Relaxed structures: GeTe

Shear strain was applied to GeTe between [001] and [010]. The strain is the decrease of the right angle between them, in hundredths of a radian. Only the atoms relaxed in the strained cells.

GeTe (Pnma), +2.25% shear strain between [001] and [010], relaxed in rev-vdW-DF2 (VASP):
{"group": "P2_1/c", "cell": {"a": 4.227, "b": 12.005, "c": 5.941, "beta": 134.05}, "sites": [["Ge", "4e", 0.4453, 0.1316, 0.7142], ["Te", "4e", 0.4988, 0.6252, 0.2499]]}

GeTe (Pnma), +4.5% shear strain between [001] and [010], relaxed in rev-vdW-DF2 (VASP):
{"group": "P2_1/c", "cell": {"a": 4.228, "b": 12.005, "c": 5.873, "beta": 133.4}, "sites": [["Ge", "4e", 0.4367, 0.1315, 0.7131], ["Te", "4e", 0.496, 0.6251, 0.2489]]}

GeTe (Pnma), +6.75% shear strain between [001] and [010], relaxed in rev-vdW-DF2 (VASP):
{"group": "P2_1/c", "cell": {"a": 4.229, "b": 12.005, "c": 5.806, "beta": 132.75}, "sites": [["Ge", "4e", 0.423, 0.1322, 0.7098], ["Te", "4e", 0.4948, 0.625, 0.2472]]}
